Crystal record: Sc4Au3In (R-3m)

The starting structure is a calculated one from the Alexandria database (agm005952141).

Method
Our DFT code relaxed the cell in r2SCAN, with our DFT code's soft PAW datasets, plane waves to 500 eV, Gaussian smearing of 0.1 eV. That geometry also served for the hybrid HSE06 (our DFT code). A copy was also relaxed with PBEsol (our DFT code) and the machine-learned potential PET-MAD-S 1.6.

Computing times, on virtual CPUs of a shared AMD EPYC server
Method | k-points | One run
r2SCAN (our DFT code) | 8×8×8 | 72 s on 1 CPU
r2SCAN (VASP) | 8×8×8 | not given
PBEsol (our DFT code) | 8×8×8 | 52 s on 1 CPU
r2SCAN+SOC (our DFT code) | 8×8×8 | 1.7 min on 2 CPUs
HSE06 (our DFT code) | 8×8×8 | 99 s on 12 CPUs
PET-MAD-S 1.6 | n/a | under 1 s on 1 CPU
One run is the wall time to compute the 8-atom cell from scratch, at fixed geometry with those k-points, plus any analysis of its bands, orbitals and charges, which differs between methods.

HSE06 tends to make a metal's bands too wide and its moments too large, so a GGA is often nearer to measurement. The density of states is a broadened average over interpolated bands, and can be 20% or more from the value at the Fermi level itself.

Structure
The crystal is trigonal (R-3m). Its primitive cell in extended XYZ format, in Å:
8
Lattice="2.42 4.1916 0 -2.42 4.1916 0 0 -2.7944 7.9171" pbc="T T T"
Sc 0 0 2.825
Sc 0 5.589 5.092
Sc 0 2.794 0.883
Sc 0 2.794 7.034
In 0 2.794 3.959
Au 0 0 0
Au 0 0 5.714
Au 0 5.589 2.203

Properties
Property | r2SCAN | HSE06 | PBEsol | PET-MAD-S 1.6
Formation energy (eV/atom) | −0.794 | n/a | −0.745 | −0.782
Volume per atom (Å³) | 20.08 | n/a | 19.56 | 20.14
Bulk modulus (GPa) | n/a | n/a | 105 | 96
Density of states at E_F (states/eV per atom) | 0.67 | 0.50 | 0.81 | n/a
Shear modulus (GPa) | n/a | n/a | 34 | 40
Debye temperature from elasticity (K) | n/a | n/a | 238 | 255
Highest phonon at Γ (cm⁻¹) | n/a | n/a | 221 | 222

It has no band gap in r2SCAN, and the states at the Fermi level are mainly Sc d. It has none in HSE06 either.

Stability
At 0 K, PBEsol finds no imaginary vibration at the zone centre.